Computed properties of ZnCdO4 (P21/c)

ZnCdO4 was derived from ZnO2 (Pa-3) by replacing 50% of the Zn by Cd in an ordered pattern.

We optimised the atoms and lattice with plane-wave HSE06 in our DFT code, keeping the symmetry. For comparison we relaxed it with r2SCAN (our DFT code), the machine-learned potential MACE-MPA-0 and r2SCAN+rVV10 (our DFT code).

Computing times, on virtual CPUs of a shared AMD EPYC server
Method | k-points | One run
HSE06 (our DFT code) | 5×5×5 | 2.5 min on 2 CPUs
r2SCAN (our DFT code) | 5×5×5 | 61 s on 1 CPU
r2SCAN+rVV10 (our DFT code) | 5×5×5 | 49 s on 1 CPU
DSH (VASP) | 3×3×3 | not given
HSE06+BSE (VASP) | 5×5×5 | not given
MACE-MPA-0 | n/a | under 1 s on 1 CPU
One run is the wall time to compute the 12-atom cell from scratch, at fixed geometry with those k-points, plus any analysis of its bands, orbitals and charges, which differs between methods. One run of DSH (VASP) leaves out the run for its permittivity. The time of a method with +BSE in its name includes its semilocal bands and screening, but not the run whose gap it borrows.

A review of the runs doubts the band gap from DSH (VASP), as the step to a band edge, which was taken from another method's bands, may not hold here.

Monoclinic, P21/c (No. 14), with a = 5.089 Å, b = 5.102 Å, c = 5.106 Å, β = 90.5°
O 4e (0.436, 0.092, 0.089), 4e (0.099, 0.571, 0.075)
Cd 2a (0, 0, 0)
Zn 2d (1/2, 0, 1/2)

Zn has 6 O at 2.11 to 2.17 Å; Cd has 6 O at 2.26 to 2.31 Å.

At 0 K, HSE06 finds no imaginary vibration at the zone centre. Its HSE06 energy of mixing from ZnO2 and CdO2 in the Pa-3 structure is +29 meV/atom.

Property | Method and value
Band gap (eV) | HSE06 gives 3.76, r2SCAN gives 2.42, r2SCAN+rVV10 gives 2.41
Formation energy (eV/atom) | HSE06 gives −0.619, r2SCAN gives −0.752, MACE-MPA-0 gives −0.783, r2SCAN+rVV10 gives −0.809
Volume per atom (Å³) | HSE06 gives 11.05, r2SCAN gives 10.97, MACE-MPA-0 gives 11.54, r2SCAN+rVV10 gives 10.84
Bulk modulus (GPa) | MACE-MPA-0 gives 126
Harmonic-mean hole mass (m_e) | r2SCAN gives 1.16, r2SCAN+rVV10 gives 1.14
Shear modulus (GPa) | MACE-MPA-0 gives 40
Debye temperature from elasticity (K) | MACE-MPA-0 gives 390

In HSE06 the gap is indirect. The hybrid DSH in the program VASP disagrees on the band gap, giving 5.08 eV. Local-orbital PBEsol+D3(BJ) in the program SIESTA disagrees on the bulk modulus, giving 158 GPa. Excitons were added by the Bethe-Salpeter equation (HSE06+BSE, in VASP), on r2SCAN bands moved rigidly to the gap of HSE06. In tests, such excitons' binding energies lay 10 to 90% above those of published calculations. The ions are held still. In a polar crystal their screening weakens the real binding, at times severalfold if it is well under 1 eV. The equation's k-mesh and limited bands can put its refractive index 5% off, or 10% near the absorption edge. HSE06's gap is often 1 to 3 eV too narrow in a wide-gap crystal, and about 1 eV in a thin film, which puts the excitons too low by as much, and an index up to 15% too high. In HSE06+BSE, the lowest direct exciton's binding energy is 0.81 eV, the lowest bright exciton's energy is 3.20 eV and the mean refractive index at 589 nm is 1.99. The binding energy counts from the smallest direct gap, and that exciton is dark or weak.